NbPt2Se6 (P-3m1)

This crystal was built from TaPt2Se6 (P-3m1; itself made from PtSe2 by substitution) by replacing Ta by Nb.

Method
VASP relaxed the cell in rev-vdW-DF2, with PBE PAW potentials (Se, Nb_sv, Pt), a 500 eV cutoff, Gaussian smearing of 0.1 eV.

Computing times, on virtual CPUs of a shared server
Method | k-points | One run
rev-vdW-DF2 (VASP) | 11×11×2 | 2.5 min on 4 CPUs
One run is the wall time to compute the 9-atom cell from scratch, at fixed geometry with those k-points, plus any analysis of its bands, orbitals and charges, which differs between methods.

The density of states is a broadened average over interpolated bands, and can be 20% or more from the value at the Fermi level itself.

Structure
The crystal is trigonal, P-3m1 (No. 164), with a = 3.678 Å, c = 16.609 Å. Its sites are Se 2d (2/3, 1/3, 0.2605), 2d (1/3, 2/3, 0.0955), 2d (1/3, 2/3, 0.4230); Nb 1a (0, 0, 0); Pt 2c (0, 0, 0.3421).

Properties
Property | rev-vdW-DF2
Formation energy (eV/atom) | −0.502
Volume per atom (Å³) | 21.62
Density of states at E_F (states/eV per atom) | 0.37

It has no band gap in rev-vdW-DF2, and the states at the Fermi level are mainly Nb d and Se p.